Relaxed structures: HfSeTe

In a sheet of HfSeTe, every Hf atom was replaced by Ti, Zr or Sn. Each began in the structure of HfSeTe, and the atoms and the in-plane lattice relaxed within its symmetry.

A sheet of HfSeTe, relaxed in r2SCAN+D3(BJ)-ATM (our DFT code):
3
Lattice="-3.8756 0 0 1.9378 -3.3564 0 0 0 16.3805" pbc="T T F"
Se 0 0 6.551
Hf 0 -2.238 8.007
Te -1.938 -1.119 9.833

A sheet of TiSeTe, relaxed in PBEsol (our DFT code):
3
Lattice="-3.5717 0 0 1.7859 -3.0932 0 0 0 16.2127" pbc="T T F"
Se 0 0 6.476
Ti 0 -2.062 7.903
Te -1.786 -1.031 9.756

A sheet of TiSeTe, relaxed in r2SCAN+D3(BJ)-ATM (our DFT code):
3
Lattice="-3.6559 0 0 1.8279 -3.1661 0 0 0 16.2127" pbc="T T F"
Se 0 0 6.509
Ti 0 -2.111 7.902
Te -1.828 -1.055 9.725

A sheet of SnSeTe, relaxed in PBE (Quantum ESPRESSO):
3
Lattice="-3.9932 0 0 1.9966 -3.4582 0 0 0 16.3155" pbc="T T F"
Se 0 0 6.438
Sn 0 -2.305 7.999
Te -1.997 -1.153 9.847

A sheet of SnSeTe, relaxed in r2SCAN+D3(BJ)-ATM (our DFT code):
3
Lattice="-3.9658 0 0 1.9829 -3.4345 0 0 0 16.3155" pbc="T T F"
Se 0 0 6.473
Sn 0 -2.29 8.013
Te -1.983 -1.145 9.798

A sheet of TiSeTe, held on the lattice of HfSeTe, relaxed in PBEsol (our DFT code):
3
Lattice="-3.7972 0 0 1.8986 -3.2885 0 0 0 16.3805" pbc="T T F"
Se 0 0 6.681
Ti 0 -2.192 7.97
Te -1.899 -1.096 9.74

A sheet of TiSeTe, held on the lattice of HfSeTe, relaxed in r2SCAN+D3(BJ)-ATM (our DFT code):
3
Lattice="-3.8767 0 0 1.9383 -3.3573 0 0 0 16.3805" pbc="T T F"
Se 0 0 6.698
Ti 0 -2.238 7.972
Te -1.938 -1.119 9.72
